Relaxed structures: Ti3Ta2NbC6

In Ti3Ta2NbC6, every Ti atom was replaced by V, Mo or Hf. Each began in the structure of Ti3Ta2NbC6, and the atoms and the lattice relaxed within its symmetry.

Ti3Ta2NbC6 (P-3m1), relaxed in PBEsol (our DFT code):
{"group": "P-3m1", "cell": {"a": 3.096, "c": 15.111}, "sites": [["C", "2c", 0, 0, 0.2488], ["C", "2d", "1/3", "2/3", 0.4181], ["C", "2d", "1/3", "2/3", 0.9143], ["Nb", "1a", 0, 0, 0], ["Ta", "2d", "1/3", "2/3", 0.6664], ["Ti", "1b", 0, 0, 0.5], ["Ti", "2d", "1/3", "2/3", 0.1664]]}

Ti3Ta2NbC6 (P-3m1), relaxed in rSCAN (VASP):
{"group": "P-3m1", "cell": {"a": 3.113, "c": 15.207}, "sites": [["C", "2c", 0, 0, 0.2492], ["C", "2d", "1/3", "2/3", 0.4178], ["C", "2d", "1/3", "2/3", 0.9144], ["Nb", "1a", 0, 0, 0], ["Ta", "2d", "1/3", "2/3", 0.6663], ["Ti", "1b", 0, 0, 0.5], ["Ti", "2d", "1/3", "2/3", 0.1662]]}

V3Ta2NbC6 (P-3m1), relaxed in PBEsol (our DFT code):
{"group": "P-3m1", "cell": {"a": 3.048, "c": 14.761}, "sites": [["C", "2c", 0, 0, 0.2457], ["C", "2d", "1/3", "2/3", 0.4212], ["C", "2d", "1/3", "2/3", 0.9112], ["Nb", "1a", 0, 0, 0], ["Ta", "2d", "1/3", "2/3", 0.6664], ["V", "1b", 0, 0, 0.5], ["V", "2d", "1/3", "2/3", 0.1666]]}

V3Ta2NbC6 (P-3m1), relaxed in rSCAN (VASP):
{"group": "P-3m1", "cell": {"a": 3.064, "c": 14.85}, "sites": [["C", "2c", 0, 0, 0.2462], ["C", "2d", "1/3", "2/3", 0.4208], ["C", "2d", "1/3", "2/3", 0.9115], ["Nb", "1a", 0, 0, 0], ["Ta", "2d", "1/3", "2/3", 0.6664], ["V", "1b", 0, 0, 0.5], ["V", "2d", "1/3", "2/3", 0.1664]]}

Mo3Ta2NbC6 (P-3m1), unstable to distortion according to a learned potential, relaxed in PBEsol (our DFT code):
{"group": "P-3m1", "cell": {"a": 3.107, "c": 15.155}, "sites": [["C", "2c", 0, 0, 0.2498], ["C", "2d", "1/3", "2/3", 0.417], ["C", "2d", "1/3", "2/3", 0.9152], ["Mo", "1b", 0, 0, 0.5], ["Mo", "2d", "1/3", "2/3", 0.1666], ["Nb", "1a", 0, 0, 0], ["Ta", "2d", "1/3", "2/3", 0.6666]]}

Mo3Ta2NbC6 (P-3m1), unstable to distortion according to a learned potential, relaxed in rSCAN (VASP):
{"group": "P-3m1", "cell": {"a": 3.125, "c": 15.236}, "sites": [["C", "2c", 0, 0, 0.2504], ["C", "2d", "1/3", "2/3", 0.4164], ["C", "2d", "1/3", "2/3", 0.9156], ["Mo", "1b", 0, 0, 0.5], ["Mo", "2d", "1/3", "2/3", 0.1664], ["Nb", "1a", 0, 0, 0], ["Ta", "2d", "1/3", "2/3", 0.6665]]}

Hf3Ta2NbC6 (P-3m1), relaxed in rSCAN (VASP):
{"group": "P-3m1", "cell": {"a": 3.206, "c": 15.763}, "sites": [["C", "2c", 0, 0, 0.2533], ["C", "2d", "1/3", "2/3", 0.4136], ["C", "2d", "1/3", "2/3", 0.9185], ["Hf", "1b", 0, 0, 0.5], ["Hf", "2d", "1/3", "2/3", 0.1662], ["Nb", "1a", 0, 0, 0], ["Ta", "2d", "1/3", "2/3", 0.6663]]}

Hf3Ta2NbC6 (P-3m1), held on the lattice of Ti3Ta2NbC6, relaxed in r2SCAN (our DFT code):
{"group": "P-3m1", "cell": {"a": 3.116, "c": 15.222}, "sites": [["C", "2c", 0, 0, 0.253], ["C", "2d", "1/3", "2/3", 0.4138], ["C", "2d", "1/3", "2/3", 0.9186], ["Hf", "1b", 0, 0, 0.5], ["Hf", "2d", "1/3", "2/3", 0.1664], ["Nb", "1a", 0, 0, 0], ["Ta", "2d", "1/3", "2/3", 0.6665]]}

Hf3Ta2NbC6 (P-3m1), held on the lattice of Ti3Ta2NbC6, relaxed in PBEsol (our DFT code):
{"group": "P-3m1", "cell": {"a": 3.096, "c": 15.111}, "sites": [["C", "2c", 0, 0, 0.2528], ["C", "2d", "1/3", "2/3", 0.4139], ["C", "2d", "1/3", "2/3", 0.9189], ["Hf", "1b", 0, 0, 0.5], ["Hf", "2d", "1/3", "2/3", 0.1664], ["Nb", "1a", 0, 0, 0], ["Ta", "2d", "1/3", "2/3", 0.6666]]}

Hf3Ta2NbC6 (P-3m1), held on the lattice of Ti3Ta2NbC6, relaxed in rSCAN (VASP):
{"group": "P-3m1", "cell": {"a": 3.113, "c": 15.207}, "sites": [["C", "2c", 0, 0, 0.2527], ["C", "2d", "1/3", "2/3", 0.4139], ["C", "2d", "1/3", "2/3", 0.9187], ["Hf", "1b", 0, 0, 0.5], ["Hf", "2d", "1/3", "2/3", 0.1662], ["Nb", "1a", 0, 0, 0], ["Ta", "2d", "1/3", "2/3", 0.6665]]}
